Al5AsTe3Se (Imm2)

This crystal was modelled from Sc5AsSe4 (Immm) by replacing Sc by Al, then replacing 75% of the Se by Te in an ordered pattern.

Method
The DFT code relaxed the cell in PBEsol, with the DFT code's soft PAW datasets, plane waves to 420 eV, Gaussian smearing of 0.1 eV. A copy was also relaxed with the machine-learned potential PET-OMAD-S and r2SCAN.

Computing times, on virtual CPUs of a shared AMD EPYC server
Method | k-points | One run
PBEsol | 8×8×8 | 2 min on 1 CPU
r2SCAN | 8×8×8 | 1.8 min on 1 CPU
PET-OMAD-S | n/a | under 1 s on 1 CPU
One run is the wall time to compute the 10-atom cell from scratch, at fixed geometry with those k-points, plus any analysis of its bands, orbitals and charges, which differs between methods.

The density of states is a broadened average over interpolated bands, and can be 20% or more from the value at the Fermi level itself.

Structure
data_Al5AsTe3Se
_symmetry_space_group_name_H-M 'Imm2'
_symmetry_Int_Tables_number 44
_cell_length_a 3.936
_cell_length_b 5.582
_cell_length_c 20.038
_cell_angle_alpha 90
_cell_angle_beta 90
_cell_angle_gamma 90
loop_
_atom_site_label
_atom_site_fract_x
_atom_site_fract_y
_atom_site_fract_z
Al1 0 0 0.0024
Al2 0 0 0.7959
Al3 0 0 0.2141
Al4 0 0 0.5825
Al5 0 0 0.4098
As1 0.5 0 0.4971
Te1 0 0.5 0.3969
Te2 0.5 0 0.1035
Te3 0 0.5 0.1964
Se1 0.5 0 0.3014

Properties
Property | Method and value
Formation energy (eV/atom) | PBEsol gives −0.275, PET-OMAD-S gives −0.284, r2SCAN gives −0.274
Volume per atom (Å³) | PBEsol gives 22.01, PET-OMAD-S gives 21.95, r2SCAN gives 22.69
Bulk modulus (GPa) | PET-OMAD-S gives 58
Density of states within 0.4 eV of E_F (states/eV per atom) | PBEsol gives 0.34, r2SCAN gives 0.33

It has no band gap in PBEsol, and the states at the Fermi level are mainly Al s and Al p.

Stability
At 0 K, PBEsol finds a vibration that is very soft or unstable.